Relaxed structures: InGa2Al3N6

In InGa2Al3N6, a fraction x of the Ga atoms was replaced by B. Every composition used one cell of 12 atoms with 2 of these sites, and the atoms and the lattice relaxed.

InGa2Al3N6 (Cm), relaxed in PBE (VASP):
{"group": "Cm", "cell": {"a": 16.869, "b": 3.222, "c": 5.221, "beta": 90.06}, "sites": [["Al", "2a", 0.2799, 0.5, 0.5013], ["Al", "2a", 0.3851, 0.5, 0.0026], ["Al", "2a", 0.4399, 0, 0.4999], ["Ga", "2a", 0.1144, 0, 0.4953], ["Ga", "2a", 0.2281, 0, 0.0001], ["In", "2a", 0.0523, 0.5, 0.9979], ["N", "2a", 0.0512, 0.5, 0.5841], ["N", "2a", 0.1217, 0, 0.127], ["N", "2a", 0.2272, 0, 0.6177], ["N", "2a", 0.2811, 0.5, 0.1326], ["N", "2a", 0.3885, 0.5, 0.6294], ["N", "2a", 0.4316, 0, 0.1322]]}

InGa2Al3N6 (Cm), relaxed in LDA (CP2K):
{"group": "Cm", "cell": {"a": 16.601, "b": 3.172, "c": 5.149, "beta": 90.06}, "sites": [["Al", "2a", 0.0602, 0.5, 0.5001], ["Al", "2a", 0.1149, 0, 0.9974], ["Al", "2a", 0.2202, 0, 0.4988], ["Ga", "2a", 0.2718, 0.5, 0.0006], ["Ga", "2a", 0.3855, 0.5, 0.5043], ["In", "2a", 0.4481, 0, 0.0031], ["N", "2a", 0.0685, 0.5, 0.8674], ["N", "2a", 0.1116, 0, 0.3701], ["N", "2a", 0.219, 0, 0.8672], ["N", "2a", 0.273, 0.5, 0.382], ["N", "2a", 0.3784, 0.5, 0.8729], ["N", "2a", 0.4487, 0, 0.416]]}

InGaBAl3N6 (Cm), unstable to distortion according to a learned potential, relaxed in LDA (CP2K) (doubtful: the cells may differ in a second way, such as a distortion that only some of them made, so their differences needn't come from the stated change):
{"group": "Cm", "cell": {"a": 16.02, "b": 3.071, "c": 5.033, "beta": 90.3}, "sites": [["Al", "2a", 0.2726, 0.5, 0.4974], ["Al", "2a", 0.386, 0.5, 0.9993], ["Al", "2a", 0.4455, 0, 0.4974], ["B", "2a", 0.1186, 0, 0.4849], ["Ga", "2a", 0.2224, 0, 0.9985], ["In", "2a", 0.0575, 0.5, 0.9936], ["N", "2a", 0.0657, 0.5, 0.5745], ["N", "2a", 0.1206, 0, 0.1857], ["N", "2a", 0.2101, 0, 0.6091], ["N", "2a", 0.2795, 0.5, 0.126], ["N", "2a", 0.387, 0.5, 0.6244], ["N", "2a", 0.4345, 0, 0.1291]]}

InB2Al3N6 (P1), relaxed in PBE (VASP):
12
Lattice="-0.0694 3.2148 0.0532 -0.0047 -0.0862 -4.7362 -8.0503 -1.4253 -0.0344" pbc="T T T"
B -3.457 0.428 -4.678
N -3.402 0.178 -3.112
N -6.25 1.569 -2.847
N -0.953 1.086 -2.743
Al -7.16 -0.09 -2.384
Al -4.418 1.706 -2.384
B -2.128 0.44 -2.274
N -2.257 0.185 -0.776
N -7.046 -0.005 -0.514
N -4.429 1.379 -0.522
Al -6.196 1.603 0.007
In -1.043 1.852 -0.013

InB2Al3N6 (P1), relaxed in LDA (CP2K):
12
Lattice="-0.0668 3.1539 0.0426 -0.0039 -0.07 -4.6753 -7.936 -1.4023 -0.0282" pbc="T T T"
B -3.417 0.408 -4.621
N -3.359 0.17 -3.072
N -6.158 1.548 -2.817
N -0.939 1.087 -2.709
Al -7.055 -0.076 -2.353
Al -4.355 1.68 -2.358
B -2.096 0.423 -2.248
N -2.222 0.172 -0.768
N -6.944 -0.001 -0.508
N -4.358 1.382 -0.514
Al -6.106 1.578 0.003
In -1.025 1.809 -0.016
